Relaxed structures: HfTi2SnS8

Hydrostatic pressure was applied to HfTi2SnS8. The atoms and the lattice relaxed at each pressure.

HfTi2SnS8 (P3m1), relaxed in HSE06+D3 (VASP):
{"group": "P3m1", "cell": {"a": 3.521, "c": 24.092}, "sites": [["Hf", "1c", "2/3", "1/3", 0.0594], ["S", "1a", 0, 0, 0.2522], ["S", "1a", 0, 0, 0.5104], ["S", "1a", 0, 0, 0.754], ["S", "1a", 0, 0, 0.9982], ["S", "1b", "1/3", "2/3", 0.1206], ["S", "1b", "1/3", "2/3", 0.6223], ["S", "1c", "2/3", "1/3", 0.3763], ["S", "1c", "2/3", "1/3", 0.8659], ["Sn", "1b", "1/3", "2/3", 0.3143], ["Ti", "1b", "1/3", "2/3", 0.81], ["Ti", "1c", "2/3", "1/3", 0.5664]]}

HfTi2SnS8 (P3m1), at 1 GPa, relaxed in HSE06+D3 (VASP):
{"group": "P3m1", "cell": {"a": 3.506, "c": 23.362}, "sites": [["Hf", "1c", "2/3", "1/3", 0.0594], ["S", "1a", 0, 0, 0.2505], ["S", "1a", 0, 0, 0.5085], ["S", "1a", 0, 0, 0.752], ["S", "1a", 0, 0, 0.9961], ["S", "1b", "1/3", "2/3", 0.1226], ["S", "1b", "1/3", "2/3", 0.624], ["S", "1c", "2/3", "1/3", 0.3786], ["S", "1c", "2/3", "1/3", 0.8675], ["Sn", "1b", "1/3", "2/3", 0.3146], ["Ti", "1b", "1/3", "2/3", 0.8098], ["Ti", "1c", "2/3", "1/3", 0.5663]]}

HfTi2SnS8 (P3m1), at 1 GPa, relaxed in rVV10 (our DFT code):
{"group": "P3m1", "cell": {"a": 3.568, "c": 23.004}, "sites": [["Hf", "1c", "2/3", "1/3", 0.0589], ["S", "1a", 0, 0, 0.2478], ["S", "1a", 0, 0, 0.5074], ["S", "1a", 0, 0, 0.7502], ["S", "1a", 0, 0, 0.9939], ["S", "1b", "1/3", "2/3", 0.1238], ["S", "1b", "1/3", "2/3", 0.626], ["S", "1c", "2/3", "1/3", 0.3818], ["S", "1c", "2/3", "1/3", 0.8688], ["Sn", "1b", "1/3", "2/3", 0.3148], ["Ti", "1b", "1/3", "2/3", 0.8097], ["Ti", "1c", "2/3", "1/3", 0.5669]]}

HfTi2SnS8 (P3m1), at 1 GPa, relaxed in r2SCAN+D3(BJ) (our DFT code):
{"group": "P3m1", "cell": {"a": 3.522, "c": 23.009}, "sites": [["Hf", "1c", "2/3", "1/3", 0.059], ["S", "1a", 0, 0, 0.2493], ["S", "1a", 0, 0, 0.5081], ["S", "1a", 0, 0, 0.7507], ["S", "1a", 0, 0, 0.9946], ["S", "1b", "1/3", "2/3", 0.1231], ["S", "1b", "1/3", "2/3", 0.6256], ["S", "1c", "2/3", "1/3", 0.3801], ["S", "1c", "2/3", "1/3", 0.8682], ["Sn", "1b", "1/3", "2/3", 0.3148], ["Ti", "1b", "1/3", "2/3", 0.8096], ["Ti", "1c", "2/3", "1/3", 0.567]]}

HfTi2SnS8 (P3m1), at 2 GPa, relaxed in HSE06+D3 (VASP):
{"group": "P3m1", "cell": {"a": 3.492, "c": 22.9}, "sites": [["Hf", "1c", "2/3", "1/3", 0.0594], ["S", "1a", 0, 0, 0.2492], ["S", "1a", 0, 0, 0.5072], ["S", "1a", 0, 0, 0.7508], ["S", "1a", 0, 0, 0.9948], ["S", "1b", "1/3", "2/3", 0.124], ["S", "1b", "1/3", "2/3", 0.6252], ["S", "1c", "2/3", "1/3", 0.38], ["S", "1c", "2/3", "1/3", 0.8687], ["Sn", "1b", "1/3", "2/3", 0.3146], ["Ti", "1b", "1/3", "2/3", 0.8098], ["Ti", "1c", "2/3", "1/3", 0.5663]]}

HfTi2SnS8 (P3m1), at 2 GPa, relaxed in rVV10 (our DFT code):
{"group": "P3m1", "cell": {"a": 3.554, "c": 22.69}, "sites": [["Hf", "1c", "2/3", "1/3", 0.059], ["S", "1a", 0, 0, 0.2469], ["S", "1a", 0, 0, 0.5065], ["S", "1a", 0, 0, 0.7493], ["S", "1a", 0, 0, 0.9929], ["S", "1b", "1/3", "2/3", 0.1248], ["S", "1b", "1/3", "2/3", 0.6268], ["S", "1c", "2/3", "1/3", 0.3828], ["S", "1c", "2/3", "1/3", 0.8696], ["Sn", "1b", "1/3", "2/3", 0.3149], ["Ti", "1b", "1/3", "2/3", 0.8097], ["Ti", "1c", "2/3", "1/3", 0.5668]]}

HfTi2SnS8 (P3m1), at 2 GPa, relaxed in r2SCAN+D3(BJ) (our DFT code):
{"group": "P3m1", "cell": {"a": 3.509, "c": 22.669}, "sites": [["Hf", "1c", "2/3", "1/3", 0.059], ["S", "1a", 0, 0, 0.2483], ["S", "1a", 0, 0, 0.507], ["S", "1a", 0, 0, 0.7498], ["S", "1a", 0, 0, 0.9936], ["S", "1b", "1/3", "2/3", 0.1243], ["S", "1b", "1/3", "2/3", 0.6264], ["S", "1c", "2/3", "1/3", 0.3812], ["S", "1c", "2/3", "1/3", 0.8691], ["Sn", "1b", "1/3", "2/3", 0.3148], ["Ti", "1b", "1/3", "2/3", 0.8096], ["Ti", "1c", "2/3", "1/3", 0.5669]]}

HfTi2SnS8 (P3m1), at 3 GPa, relaxed in HSE06+D3 (VASP):
{"group": "P3m1", "cell": {"a": 3.479, "c": 22.561}, "sites": [["Hf", "1c", "2/3", "1/3", 0.0595], ["S", "1a", 0, 0, 0.2481], ["S", "1a", 0, 0, 0.5063], ["S", "1a", 0, 0, 0.7497], ["S", "1a", 0, 0, 0.9938], ["S", "1b", "1/3", "2/3", 0.1251], ["S", "1b", "1/3", "2/3", 0.6262], ["S", "1c", "2/3", "1/3", 0.381], ["S", "1c", "2/3", "1/3", 0.8695], ["Sn", "1b", "1/3", "2/3", 0.3146], ["Ti", "1b", "1/3", "2/3", 0.8097], ["Ti", "1c", "2/3", "1/3", 0.5664]]}

HfTi2SnS8 (P3m1), at 3 GPa, relaxed in rVV10 (our DFT code):
{"group": "P3m1", "cell": {"a": 3.54, "c": 22.442}, "sites": [["Hf", "1c", "2/3", "1/3", 0.059], ["S", "1a", 0, 0, 0.2462], ["S", "1a", 0, 0, 0.5057], ["S", "1a", 0, 0, 0.7485], ["S", "1a", 0, 0, 0.9921], ["S", "1b", "1/3", "2/3", 0.1256], ["S", "1b", "1/3", "2/3", 0.6275], ["S", "1c", "2/3", "1/3", 0.3836], ["S", "1c", "2/3", "1/3", 0.8703], ["Sn", "1b", "1/3", "2/3", 0.315], ["Ti", "1b", "1/3", "2/3", 0.8096], ["Ti", "1c", "2/3", "1/3", 0.5668]]}

HfTi2SnS8 (P3m1), at 3 GPa, relaxed in r2SCAN+D3(BJ) (our DFT code):
{"group": "P3m1", "cell": {"a": 3.496, "c": 22.401}, "sites": [["Hf", "1c", "2/3", "1/3", 0.0591], ["S", "1a", 0, 0, 0.2476], ["S", "1a", 0, 0, 0.5062], ["S", "1a", 0, 0, 0.749], ["S", "1a", 0, 0, 0.9928], ["S", "1b", "1/3", "2/3", 0.1252], ["S", "1b", "1/3", "2/3", 0.6271], ["S", "1c", "2/3", "1/3", 0.382], ["S", "1c", "2/3", "1/3", 0.8698], ["Sn", "1b", "1/3", "2/3", 0.3149], ["Ti", "1b", "1/3", "2/3", 0.8096], ["Ti", "1c", "2/3", "1/3", 0.5668]]}
